Hexagonal TiMoSi2 from first principles

The starting structure is that of TiSi (Pmm2), with 1/2 of the Ti replaced by Mo in one ordered arrangement.

PBEsol: plane-wave DFT (GPAW), gave the structure
PET-OMat-S: machine-learned potential, relaxed for itself

Computing times, on virtual CPUs of a shared server
Method | k-points | One run
PBEsol (GPAW) | 5×15×15 | 1.7 min on 2 CPUs
PET-OMat-S | n/a | under 1 s on 1 CPU
One run is the wall time to compute the 4-atom cell from scratch, at fixed geometry with those k-points, plus any analysis of its bands, orbitals and charges, which differs between methods.

The density of states is a broadened average over interpolated bands, and can be 20% or more from the value at the Fermi level itself. The Fermi velocity is from interpolated bands, which at times puts it 10 to 20% too low.

The crystal is hexagonal (P-6m2). Its primitive cell in extended XYZ format, in Å:
4
Lattice="0 -7.8646 0 -1.4625 0 -2.5332 1.4625 0 -2.5332" pbc="T T T"
Si 0 -1.91 -1.854
Si 0 -5.954 -1.854
Ti 0 -3.932 -0.165
Mo 0 0 -0.165

Property | Method and value
Formation energy (eV/atom) | PBEsol gives −0.438, PET-OMat-S gives −0.374
Volume per atom (Å³) | PBEsol gives 14.57, PET-OMat-S gives 15.00
Bulk modulus (GPa) | PBEsol gives 174, PET-OMat-S gives 160
Density of states at E_F (states/eV per atom) | PBEsol gives 0.51
Shear modulus (GPa) | PBEsol gives 88, PET-OMat-S gives 78
Debye temperature from elasticity (K) | PBEsol gives 535, PET-OMat-S gives 506
Highest phonon at Γ (cm⁻¹) | PBEsol gives 427, PET-OMat-S gives 421
Mean Fermi velocity (10⁵ m/s) | PBEsol gives 4.1

It has no band gap in PBEsol, and the states at the Fermi level are mainly Mo d and Ti d.

At 0 K, PBEsol finds no imaginary vibration at the zone centre.